Crystal record: SnPb5SiO8 (Imm2)

SnPb5SiO8 was built from Sn6SiO8 (F-43m) by replacing 83.3% of the Sn by Pb in an ordered pattern.

Structure relaxed by r2SCAN in our DFT code. Also run on that structure: the hybrid HSE06 (VASP). Relaxed separately: PBEsol (our DFT code).

Computing times, on virtual CPUs of a shared AMD EPYC server
Method | k-points | One run
r2SCAN (our DFT code) | 5×5×5 | 2.2 min on 1 CPU
PBEsol (our DFT code) | 5×5×5 | 74 s on 1 CPU
HSE06 (VASP) | 3×3×3 | not given
DD-RSH-CAM (our DFT code) | 3×3×3 | 90 s on 2 CPUs
One run is the wall time to compute the 15-atom cell from scratch, at fixed geometry with those k-points, plus any analysis of its bands, orbitals and charges, which differs between methods. One run of DD-RSH-CAM (our DFT code) leaves out the run for its permittivity.

A machine-learned potential finds that this structure, once disturbed, distorts and gains at least 10 meV per atom. Spin-orbit coupling is left out of the properties listed below, though the crystal holds Pb.

Property | r2SCAN | HSE06 | PBEsol
Band gap (eV) | 2.18 | 2.67 | 1.73
Formation energy (eV/atom) | −1.627 | n/a | −1.496
Volume per atom (Å³) | 19.78 | n/a | 19.41
Harmonic-mean electron mass (m_e) | 0.479 | n/a | 0.452
Long-wavelength refractive index | 2.19 | n/a | 2.32

In r2SCAN the gap is indirect; the conduction edge is mainly Pb p.

At 0 K, r2SCAN finds it unstable, with imaginary vibration at the zone centre (down to 80i cm⁻¹).

The crystal is orthorhombic (Imm2). Its primitive cell in extended XYZ format, in Å:
15
Lattice="-0.0356 5.2746 5.3316 5.2746 -0.0356 5.3316 5.239 5.239 0" pbc="T T T"
O 1.667 1.667 1.747
O 1.668 3.571 3.66
O 3.572 3.572 1.747
O 3.571 1.668 3.66
O 9.323 9.323 9.511
O 9.426 6.291 6.473
O 6.394 6.394 9.511
O 6.291 9.426 6.473
Si 2.619 2.619 2.699
Pb 2.566 5.272 5.317
Pb 5.206 7.912 5.317
Pb 7.912 5.206 5.317
Pb 5.272 2.566 5.317
Pb 5.239 5.239 8.074
Sn 5.239 5.239 2.485

Si has 4 O at 1.65 Å; Sn has 4 O at 2.04 to 2.47 Å; Pb has 4 O at 2.17 to 2.60 Å.